Orthorhombic Ni5ZnAl2 from first principles

The starting structure is a calculated one, made by putting other elements into a structure from the Materials Project or the Crystallography Open Database and relaxing it with the learned potential PET-OMat.

How was it computed?
r2SCAN: meta-GGA DFT (our DFT code), gave the structure
PBEsol: plane-wave DFT (our DFT code), relaxed for itself

Computing times, on virtual CPUs of a shared AMD EPYC server
Method | k-points | One run
r2SCAN (our DFT code) | 7×7×10 | 38 s on 1 CPU
PBEsol (our DFT code) | 7×7×10 | 38 s on 1 CPU
rSCAN (VASP) | 7×7×10 | not given
rMS-RPBEl (VASP) | 7×7×10 | not given
HISS (our DFT code) | 6×6×8 | 72 s on 4 CPUs
HSE06 (our DFT code) | 6×6×8 | 58 s on 4 CPUs
One run is the wall time to compute the 8-atom cell from scratch, at fixed geometry with those k-points, plus any analysis of its bands, orbitals and charges, which differs between methods.

The properties listed below are for a state with no moment on Ni. The resistivity is only the part that phonons cause in a perfect, ordered crystal, by the Boltzmann equation with harmonic phonons and no thermal expansion. In tests, half of 74 compounds measured 1.1 to 2 times r2SCAN's value, or 1.2 to 2.1 times PBEsol's, in part from their defects. A quarter measured more, carbides often several times as much, and a few about a third less than was computed. The mean over directions is the inverse of the mean conductivity, and is near a polycrystal's value.

Where are the atoms?
The crystal is orthorhombic (Cmmm). Its primitive cell in JSON:
{"lattice_angstrom": [[3.3392, -3.6731, 0.0], [3.3392, 3.6731, 0.0], [0.0, 0.0, 3.6735]], "species": ["Al", "Al", "Ni", "Ni", "Ni", "Ni", "Ni", "Zn"], "fractional": [[0.7714, 0.2286, 0.5], [0.2286, 0.7714, 0.5], [0.0, 0.0, 0.0], [0.0, 0.5, 0.0], [0.5, 0.0, 0.0], [0.2644, 0.2644, 0.5], [0.7356, 0.7356, 0.5], [0.5, 0.5, 0.0]]}

What does the calculation predict?
Formation energy (eV/atom): r2SCAN gives −0.456, PBEsol gives −0.484
Volume per atom (Å³): r2SCAN gives 11.26, PBEsol gives 11.21
Resistivity from phonons at 300 K (mean over directions), in μΩ cm: r2SCAN gives 12.4, PBEsol gives 12.2
Bulk modulus (GPa): PBEsol gives 188

It has no band gap in r2SCAN, and the states at the Fermi level are mainly Ni d. It has none in HISS or HSE06 either.

What is known of its stability?
At 0 K, r2SCAN finds no imaginary vibration in a supercell of 128 atoms.